Relaxed structures: TaWSSe3

A uniaxial stress strained TaWSSe3 along [100]. Positive strain is tensile. Indices refer to the conventional cell of the ordered crystal (Pm). On the hexagonal axes of the simpler crystal in which S and Se aren't told apart, [100] is of the type <10-10>. The atoms and the rest of the lattice relaxed, so that the only stress is the imposed one.

TaWSSe3 (Pm), relaxed in r2SCAN+D3(BJ) (VASP):
{"group": "Pm", "cell": {"a": 5.799, "b": 3.341, "c": 12.839, "beta": 90.16}, "sites": [["S", "1a", 0.1645, 0, 0.6324], ["S", "1a", 0.8309, 0, 0.1261], ["Se", "1a", 0.1657, 0, 0.8787], ["Se", "1a", 0.8352, 0, 0.3835], ["Se", "1b", 0.3367, 0.5, 0.1175], ["Se", "1b", 0.3378, 0.5, 0.3758], ["Se", "1b", 0.6635, 0.5, 0.6201], ["Se", "1b", 0.6656, 0.5, 0.8756], ["Ta", "1a", 0.155, 0, 0.2465], ["Ta", "1b", 0.6817, 0.5, 0.2471], ["W", "1a", 0.8358, 0, 0.7481], ["W", "1b", 0.3276, 0.5, 0.7485]]}

TaWSSe3 (Pm), -1.5% uniaxial strain along [100], relaxed in r2SCAN+D3(BJ) (VASP):
{"group": "Pm", "cell": {"a": 5.713, "b": 3.354, "c": 12.865, "beta": 90.16}, "sites": [["S", "1a", 0.1662, 0, 0.6323], ["S", "1a", 0.829, 0, 0.126], ["Se", "1a", 0.1674, 0, 0.8789], ["Se", "1a", 0.8336, 0, 0.3835], ["Se", "1b", 0.3346, 0.5, 0.1171], ["Se", "1b", 0.3361, 0.5, 0.3762], ["Se", "1b", 0.6652, 0.5, 0.6198], ["Se", "1b", 0.6672, 0.5, 0.876], ["Ta", "1a", 0.1553, 0, 0.2466], ["Ta", "1b", 0.681, 0.5, 0.247], ["W", "1a", 0.8359, 0, 0.7481], ["W", "1b", 0.3284, 0.5, 0.7485]]}

TaWSSe3 (Pm), -1.5% uniaxial strain along [100], relaxed in PBE+D3(BJ) (VASP):
{"group": "Pm", "cell": {"a": 5.666, "b": 3.334, "c": 12.599, "beta": 90.03}, "sites": [["S", "1a", 0.1677, 0, 0.6283], ["S", "1a", 0.832, 0, 0.124], ["Se", "1a", 0.1674, 0, 0.8829], ["Se", "1a", 0.833, 0, 0.3858], ["Se", "1b", 0.3327, 0.5, 0.1105], ["Se", "1b", 0.3327, 0.5, 0.3834], ["Se", "1b", 0.6668, 0.5, 0.6151], ["Se", "1b", 0.6677, 0.5, 0.8803], ["Ta", "1a", 0.1638, 0, 0.2469], ["Ta", "1b", 0.6706, 0.5, 0.2469], ["W", "1a", 0.8362, 0, 0.7478], ["W", "1b", 0.3294, 0.5, 0.7481]]}

TaWSSe3 (Pm), +1.5% uniaxial strain along [100], relaxed in r2SCAN+D3(BJ) (VASP):
{"group": "Pm", "cell": {"a": 5.887, "b": 3.329, "c": 12.816, "beta": 90.15}, "sites": [["S", "1a", 0.1628, 0, 0.6326], ["S", "1a", 0.833, 0, 0.1262], ["Se", "1a", 0.164, 0, 0.8785], ["Se", "1a", 0.8368, 0, 0.3834], ["Se", "1b", 0.3388, 0.5, 0.118], ["Se", "1b", 0.3394, 0.5, 0.3755], ["Se", "1b", 0.6618, 0.5, 0.6204], ["Se", "1b", 0.6639, 0.5, 0.8752], ["Ta", "1a", 0.1549, 0, 0.2465], ["Ta", "1b", 0.6826, 0.5, 0.2472], ["W", "1a", 0.8354, 0, 0.748], ["W", "1b", 0.3265, 0.5, 0.7484]]}

TaWSSe3 (Pm), +1.5% uniaxial strain along [100], relaxed in PBE+D3(BJ) (VASP):
{"group": "Pm", "cell": {"a": 5.839, "b": 3.308, "c": 12.547, "beta": 90.12}, "sites": [["S", "1a", 0.1634, 0, 0.6287], ["S", "1a", 0.8341, 0, 0.1228], ["Se", "1a", 0.1641, 0, 0.8827], ["Se", "1a", 0.8368, 0, 0.3868], ["Se", "1b", 0.3375, 0.5, 0.1127], ["Se", "1b", 0.3381, 0.5, 0.381], ["Se", "1b", 0.6622, 0.5, 0.616], ["Se", "1b", 0.6641, 0.5, 0.8796], ["Ta", "1a", 0.1589, 0, 0.2466], ["Ta", "1b", 0.6782, 0.5, 0.2469], ["W", "1a", 0.8356, 0, 0.7479], ["W", "1b", 0.3271, 0.5, 0.7482]]}

TaWSSe3 (Pm), +3% uniaxial strain along [100], relaxed in r2SCAN+D3(BJ) (VASP):
{"group": "Pm", "cell": {"a": 5.974, "b": 3.318, "c": 12.79, "beta": 90.16}, "sites": [["S", "1a", 0.1611, 0, 0.6328], ["S", "1a", 0.8349, 0, 0.1263], ["Se", "1a", 0.1623, 0, 0.8784], ["Se", "1a", 0.8385, 0, 0.3832], ["Se", "1b", 0.3408, 0.5, 0.1183], ["Se", "1b", 0.3411, 0.5, 0.3751], ["Se", "1b", 0.66, 0.5, 0.6208], ["Se", "1b", 0.6622, 0.5, 0.8749], ["Ta", "1a", 0.1551, 0, 0.2464], ["Ta", "1b", 0.6835, 0.5, 0.2472], ["W", "1a", 0.8349, 0, 0.748], ["W", "1b", 0.3253, 0.5, 0.7485]]}

TaWSSe3 (Pm), +3% uniaxial strain along [100], relaxed in PBE+D3(BJ) (VASP):
{"group": "Pm", "cell": {"a": 5.925, "b": 3.299, "c": 12.528, "beta": 90.14}, "sites": [["S", "1a", 0.1613, 0, 0.629], ["S", "1a", 0.836, 0, 0.1229], ["Se", "1a", 0.1623, 0, 0.8825], ["Se", "1a", 0.8388, 0, 0.3867], ["Se", "1b", 0.3398, 0.5, 0.1133], ["Se", "1b", 0.3402, 0.5, 0.3804], ["Se", "1b", 0.66, 0.5, 0.6165], ["Se", "1b", 0.6622, 0.5, 0.8791], ["Ta", "1a", 0.1589, 0, 0.2466], ["Ta", "1b", 0.6798, 0.5, 0.2469], ["W", "1a", 0.835, 0, 0.7478], ["W", "1b", 0.3257, 0.5, 0.7482]]}

TaWSSe3 (Pm), +3% uniaxial strain along [100], other dimensions held, relaxed in r2SCAN+D3(BJ) (VASP):
{"group": "Pm", "cell": {"a": 5.974, "b": 3.341, "c": 12.84, "beta": 90.17}, "sites": [["S", "1a", 0.1615, 0, 0.6335], ["S", "1a", 0.8342, 0, 0.127], ["Se", "1a", 0.1629, 0, 0.8777], ["Se", "1a", 0.838, 0, 0.3826], ["Se", "1b", 0.3402, 0.5, 0.119], ["Se", "1b", 0.3408, 0.5, 0.3744], ["Se", "1b", 0.6605, 0.5, 0.6215], ["Se", "1b", 0.6627, 0.5, 0.8742], ["Ta", "1a", 0.1548, 0, 0.2464], ["Ta", "1b", 0.6837, 0.5, 0.2472], ["W", "1a", 0.8351, 0, 0.748], ["W", "1b", 0.3254, 0.5, 0.7485]]}

TaWSSe3 (Pm), +3% uniaxial strain along [100], other dimensions held, relaxed in PBE+D3(BJ) (VASP):
{"group": "Pm", "cell": {"a": 5.925, "b": 3.32, "c": 12.575, "beta": 90.05}, "sites": [["S", "1a", 0.1622, 0, 0.6298], ["S", "1a", 0.8358, 0, 0.1237], ["Se", "1a", 0.1624, 0, 0.8818], ["Se", "1a", 0.8378, 0, 0.386], ["Se", "1b", 0.3394, 0.5, 0.3797], ["Se", "1b", 0.3396, 0.5, 0.1139], ["Se", "1b", 0.661, 0.5, 0.6172], ["Se", "1b", 0.6623, 0.5, 0.8784], ["Ta", "1a", 0.1587, 0, 0.2465], ["Ta", "1b", 0.6799, 0.5, 0.2469], ["W", "1a", 0.8352, 0, 0.7479], ["W", "1b", 0.3259, 0.5, 0.7482]]}
